Monoclinic TiPt3S3Te3Se2 from first principles

This crystal was derived from TiPt3S3Se5 (Cm; itself made from PtSe2 by substitution) by replacing 60% of the Se by Te in an ordered pattern.

How was it computed?
VASP relaxed the cell in r2SCAN+D3(BJ), with PBE PAW potentials (S, Ti_sv, Se, Te, Pt), a 450 eV cutoff, Gaussian smearing of 0.1 eV. A copy was also relaxed with rev-vdW-DF2 (Quantum ESPRESSO).

Computing times, on virtual CPUs of a shared Intel Xeon server
Method | k-points | One run
r2SCAN+D3(BJ) (VASP) | 8×5×8 | not given
r2SCAN+D3(BJ) (GPAW) | 8×5×8 | 22 min on 8 CPUs
rev-vdW-DF2 (Quantum ESPRESSO) | 8×5×8 | not given
HSE06+D3(BJ) (VASP) | 4×3×4 | not given
One run is the wall time to compute the 12-atom cell from scratch, at fixed geometry with those k-points, plus any analysis of its bands, orbitals and charges, which differs between methods.

The formation energy's elemental references include the S8 molecule. The density of states is a broadened average over interpolated bands, and can be 20% or more from the value at the Fermi level itself.

Where are the atoms?
The crystal is monoclinic (Cm). Its primitive cell in extended XYZ format, in Å:
12
Lattice="0 3.7053 0 -1.9658 0 5.9581 10.2556 -1.8526 5.5525" pbc="T T T"
S 4.066 0 2.849
S 8.05 1.853 7.212
S 5.531 0 5.542
Ti 9.139 0 8.282
Te 2.647 1.853 5.671
Te 1.289 1.853 1.662
Te 7.026 0 10.22
Se -0.319 0 4.478
Se 4.859 1.853 8.551
Pt 10.074 1.853 5.837
Pt 4.821 1.853 4.172
Pt 3.795 0 7.162

What does the calculation predict?
Formation energy (eV/atom): r2SCAN+D3(BJ) gives −0.607
Volume per atom (Å³): r2SCAN+D3(BJ) gives 22.24, rev-vdW-DF2 gives 22.02
Density of states within 0.4 eV of E_F (states/eV per atom): r2SCAN+D3(BJ) gives 0.19, rev-vdW-DF2 gives 0.28

It has no band gap in r2SCAN+D3(BJ), and the states at the Fermi level are mainly Pt d and Te p.

What is known of its stability?
Its r2SCAN+D3(BJ) energy of mixing from TiPt3S3Se5 and TiPt3S3Te5 in the Cm structure is +5 meV/atom.